Crystal record: Pt5NiGeSi2 (I-4m2)

The starting structure is that of Pt2Si (I4/mmm), with 1/6 of the Pt replaced by Ni and 1/3 of the Si replaced by Ge in one ordered arrangement.

r2SCAN: meta-GGA DFT (VASP), gave the structure
PET-OMat-S: machine-learned potential, relaxed for itself
BEEF-vdW: plane-wave DFT (VASP), relaxed for itself

Computing times, on virtual CPUs of a shared Intel Xeon server
Method | k-points | One run
r2SCAN (VASP) | 9×9×9 | not given
BEEF-vdW (VASP) | 9×9×9 | not given
PET-OMat-S | n/a | under 1 s on 1 CPU
PBEsol+DMFT (w2dynamics) | 10×10×10 | 13 min on 8 CPUs
One run is the wall time to compute the 9-atom cell from scratch, at fixed geometry with those k-points, plus any analysis of its bands, orbitals and charges, which differs between methods. DMFT's k-points and times are for primitive cells, which can have fewer atoms, and one run covers its bands and all the iterations of its loop.

The properties listed below are for a state with no moment on Ni. BEEF-vdW is a GGA with nonlocal correlation for dispersion forces, fitted with surface chemistry in mind. The density of states is a broadened average over interpolated bands, and can be 20% or more from the value at the Fermi level itself.

Formation energy (eV/atom): r2SCAN gives −0.601, PET-OMat-S gives −0.557, BEEF-vdW gives −0.517
Volume per atom (Å³): r2SCAN gives 15.41, PET-OMat-S gives 15.75, BEEF-vdW gives 15.99
Bulk modulus (GPa): PET-OMat-S gives 177
Density of states at E_F (states/eV per atom): r2SCAN gives 0.30, BEEF-vdW gives 0.34

It has no band gap in r2SCAN, and the states at the Fermi level are mainly Pt d and Ni d. Dynamical mean-field theory (PBEsol+DMFT in w2dynamics; U = 8.5 eV and J = 0.93 eV on Ni d) describes the paramagnet at 600 K. Such results depend on U and J. The paramagnet is a Fermi liquid. It has a mass enhancement of 1.1 and no large unscreened d moment.

At 0 K, PET-OMat-S finds no imaginary vibration in a supercell of 36 atoms.

data_Pt5NiGeSi2
_symmetry_space_group_name_H-M 'I-4m2'
_symmetry_Int_Tables_number 119
_cell_length_a 3.913
_cell_length_b 3.913
_cell_length_c 18.118
_cell_angle_alpha 90
_cell_angle_beta 90
_cell_angle_gamma 90
loop_
_atom_site_label
_atom_site_fract_x
_atom_site_fract_y
_atom_site_fract_z
Si1 0 0 0.1722
Ni1 0.5 0 0.25
Ge1 0 0 0.5
Pt1 0 0.5 0.25
Pt2 0 0.5 0.0895
Pt3 0.5 0 0.0929